Relaxed structures: C5H4N2O3Se2

In C5H4N2O3Se2, every N atom was replaced by P, As or Sb. Each began in the structure of C5H4N2O3Se2, and the atoms and the lattice relaxed within its symmetry.

C5H4N2O3Se2 (P-1), relaxed in r2SCAN+D4:
{"group": "P-1", "cell": {"a": 5.904, "b": 7.486, "c": 9.327, "alpha": 103.7, "beta": 99.43, "gamma": 105.0}, "sites": [["C", "2i", 0.0058, 0.2688, 0.6365], ["C", "2i", 0.0108, 0.5418, 0.2741], ["C", "2i", 0.1094, 0.6467, 0.7443], ["C", "2i", 0.2425, 0.3406, 0.0842], ["C", "2i", 0.3196, 0.7308, 0.6844], ["H", "2i", 0.169, 0.1329, 0.4922], ["H", "2i", 0.28, 0.3904, 0.549], ["H", "2i", 0.3949, 0.0086, 0.8301], ["H", "2i", 0.4295, 0.018, 0.3002], ["N", "2i", 0.167, 0.2641, 0.5543], ["N", "2i", 0.4305, 0.9225, 0.7416], ["O", "2i", 0.1426, 0.8813, 0.3576], ["O", "2i", 0.3656, 0.2887, 0.0019], ["O", "2i", 0.3899, 0.6331, 0.5854], ["Se", "2i", 0.0063, 0.1638, 0.1453], ["Se", "2i", 0.2667, 0.6025, 0.1782]]}

C5H4P2O3Se2 (P-1), relaxed in r2SCAN+D3(BJ):
{"group": "P-1", "cell": {"a": 6.382, "b": 7.946, "c": 9.886, "alpha": 101.59, "beta": 92.2, "gamma": 106.03}, "sites": [["C", "2i", 0.0247, 0.4725, 0.7631], ["C", "2i", 0.0756, 0.3102, 0.6856], ["C", "2i", 0.1291, 0.65, 0.7741], ["C", "2i", 0.228, 0.3522, 0.0686], ["C", "2i", 0.3415, 0.7219, 0.7198], ["H", "2i", 0.0922, 0.1604, 0.4547], ["H", "2i", 0.2196, 0.441, 0.4838], ["H", "2i", 0.3309, 0.0398, 0.7711], ["H", "2i", 0.381, 0.0096, 0.3065], ["O", "2i", 0.0101, 0.8329, 0.2825], ["O", "2i", 0.3542, 0.3088, 0.9923], ["O", "2i", 0.4725, 0.6348, 0.7034], ["P", "2i", 0.256, 0.3024, 0.5428], ["P", "2i", 0.3907, 0.9317, 0.6558], ["Se", "2i", 0.0095, 0.8221, 0.8739], ["Se", "2i", 0.2327, 0.5954, 0.1481]]}

C5H4P2O3Se2 (P-1), relaxed in r2SCAN+D4:
{"group": "P-1", "cell": {"a": 6.382, "b": 7.966, "c": 9.941, "alpha": 101.49, "beta": 92.04, "gamma": 105.87}, "sites": [["C", "2i", 0.025, 0.4731, 0.7636], ["C", "2i", 0.0765, 0.3112, 0.6869], ["C", "2i", 0.1288, 0.6498, 0.7742], ["C", "2i", 0.2294, 0.3523, 0.0697], ["C", "2i", 0.3414, 0.7209, 0.7201], ["H", "2i", 0.0897, 0.1617, 0.4569], ["H", "2i", 0.2175, 0.4408, 0.4849], ["H", "2i", 0.3335, 0.039, 0.7733], ["H", "2i", 0.3791, 0.0119, 0.3042], ["O", "2i", 0.0076, 0.831, 0.2803], ["O", "2i", 0.3567, 0.309, 0.9944], ["O", "2i", 0.471, 0.6327, 0.7024], ["P", "2i", 0.2547, 0.3026, 0.5434], ["P", "2i", 0.393, 0.9317, 0.6582], ["Se", "2i", 0.0081, 0.8213, 0.8731], ["Se", "2i", 0.232, 0.5945, 0.1477]]}
